Computed properties of Rh2Cu3Al10 (P4/mmm)

The starting structure is that of Al2Cu (P4/mmm), with 2/5 of the Cu replaced by Rh in one ordered arrangement.

We optimised the atoms and lattice with plane-wave PBEsol, keeping the symmetry. For comparison we relaxed it with the machine-learned potential MACE-MPA-0.

Computing times, on virtual CPUs of a shared Intel Xeon (Granite Rapids) server
Method | k-points | One run
PBEsol | 7×7×2 | 51 s on 1 CPU
r2SCAN | 7×7×2 | 41 s on 1 CPU
MACE-MPA-0 | n/a | under 1 s on 1 CPU
One run is the wall time to compute the 15-atom cell from scratch, at fixed geometry with those k-points, plus any analysis of its bands, orbitals and charges, which differs between methods.

A machine-learned potential finds that this structure, once disturbed, distorts and gains at least 10 meV per atom. The density of states is a broadened average over interpolated bands, and can be 20% or more from the value at the Fermi level itself.

data_Rh2Cu3Al10
_symmetry_space_group_name_H-M 'P4/mmm'
_symmetry_Int_Tables_number 123
_cell_length_a 4.176
_cell_length_b 4.176
_cell_length_c 13.911
_cell_angle_alpha 90
_cell_angle_beta 90
_cell_angle_gamma 90
loop_
_atom_site_label
_atom_site_fract_x
_atom_site_fract_y
_atom_site_fract_z
Al1 0 0.5 0
Al2 0 0.5 0.2005
Al3 0 0.5 0.4004
Cu1 0 0 0.301
Cu2 0 0 0.5
Rh1 0 0 0.1033

Property | PBEsol | MACE-MPA-0
Formation energy (eV/atom) | −0.284 | −0.310
Volume per atom (Å³) | 16.18 | 16.66
Bulk modulus (GPa) | n/a | 106
Density of states within 0.4 eV of E_F (states/eV per atom) | 0.38 | n/a
Highest phonon at Γ (cm⁻¹) | 366 | 343

It has no band gap in PBEsol.

At 0 K, PBEsol finds no imaginary vibration at the zone centre, though MACE-MPA-0 finds it unstable, with imaginary vibration in a supercell of 60 atoms (down to 77i cm⁻¹).